BaEu2Ir4Ge16 (I4/mmm)

The starting structure is that of Ba3Ir4Ge16 (I4/mmm), with the Ba on one of its sites replaced by Eu.

VASP relaxed the atoms and the lattice in PBE+U, with PBE PAW potentials (Ge_d, Ba_sv_GW, Eu, Ir), a 520 eV cutoff, Gaussian smearing of 0.1 eV, U = 6 eV on Eu f and 4×4×4 k-points along the computed cell's own vectors. The spins are collinear and spin–orbit coupling is left out, so no moment has an orbital part. An atom's moment is the part within a sphere round it, so the atoms' moments needn't add up to the cell's. In a test, a search of spin orders like the one below ended with antiparallel spins for three in four known antiferromagnets, and with parallel ones for seven in eight ferromagnets.

Computing times, on virtual CPUs of a shared server
Method | k-points | Work | Runs | Total CPU time
PBE+U (VASP) | 4×4×4 | 1 cell of 23 atoms, relaxed | 4 | 22 h
A total includes any relaxation, mostly from another method's geometry, and further runs for band edges, spin states, other properties or references, whose cells and meshes can differ.

The PBE+U formation energy is against the pure elements, each relaxed by the same method, and has no fitted corrections. In a test on known compounds, such values lay typically 0.05 eV per atom from measured enthalpies, and over 0.18 in one case of ten. It doesn't show whether the crystal is stable against other compounds.

The crystal is tetragonal (I4/mmm). Its 23-atom cell in fractional coordinates:
a, b, c = 6.555, 6.555, 12.175 Å; α, β, γ = 105.62°, 105.62°, 90°
Ge 0.8885 0.376 0.2645
Ge 0.376 0.8885 0.2645
Ge 0.376 0.376 0.2645
Ge 0.8885 0.8885 0.2645
Ge 0.1115 0.624 0.7355
Ge 0.624 0.1115 0.7355
Ge 0.624 0.624 0.7355
Ge 0.1115 0.1115 0.7355
Ge 0.5 0.221 0
Ge 0.5 0.779 0
Ge 0.221 0.5 0
Ge 0.779 0.5 0
Ge 0.1981 0.1981 0.3961
Ge 0.8019 0.8019 0.6039
Ge 0.307 0.307 0.6139
Ge 0.693 0.693 0.3861
Ba 0 0 0
Eu 0.75 0.25 0.5
Eu 0.25 0.75 0.5
Ir 0.5913 0.0913 0.1826
Ir 0.0913 0.5913 0.1826
Ir 0.4087 0.9087 0.8174
Ir 0.9087 0.4087 0.8174

Spin moments in μB, in the same order of atoms:
PBE+U: −0.01 −0.01 −0.01 −0.01 −0.01 −0.01 −0.01 −0.01 0.00 0.00 0.00 0.00 −0.01 −0.01 −0.01 −0.01 0.00 6.72 6.72 −0.02 −0.02 −0.02 −0.02

Net spin moment of the 23-atom cell: PBE+U gives 13.88 μB
Formation energy: PBE+U gives −0.361 eV/atom
Volume: PBE+U gives 21.03 Å³ per atom

In PBE+U the state given has parallel spins, and no gap or one of under 0.1 eV. Its spins started with sizes of 7 μB on Eu. The crystal was first relaxed from a start with parallel spins, and one other pattern of signs was then tried at that geometry. The first state is the one given. The other had antiparallel spins that cancel, and lay within 1 meV per atom of Eu of it, above or below. So small a difference leaves the true order open. The relaxation kept the symmetry of the atoms and their starting spins. Any distortions of under 0.02 Å were then averaged out.